Relaxed structures: WN

Biaxial strain was applied to WN in the (0001) plane. Positive strain is tensile. The atoms and the rest of the lattice relaxed, so that the only stress is the imposed one.

WN (P63/mmc), +1.5% biaxial strain in the (0001) plane, relaxed in PBEsol (VASP):
{"group": "P6_3/mmc", "cell": {"a": 2.878, "c": 11.412}, "sites": [["N", "4f", "1/3", "2/3", 0.1298], ["W", "2a", 0, 0, 0], ["W", "2b", 0, 0, 0.25]]}

WN (P63/mmc), +3% biaxial strain in the (0001) plane, relaxed in PBEsol (VASP):
{"group": "P6_3/mmc", "cell": {"a": 2.92, "c": 11.309}, "sites": [["N", "4f", "1/3", "2/3", 0.1298], ["W", "2a", 0, 0, 0], ["W", "2b", 0, 0, 0.25]]}

WN (P63/mmc), +3% biaxial strain in the (0001) plane, other dimensions held, relaxed in PBEsol (VASP):
{"group": "P6_3/mmc", "cell": {"a": 2.92, "c": 11.513}, "sites": [["N", "4f", "1/3", "2/3", 0.1303], ["W", "2a", 0, 0, 0], ["W", "2b", 0, 0, 0.25]]}
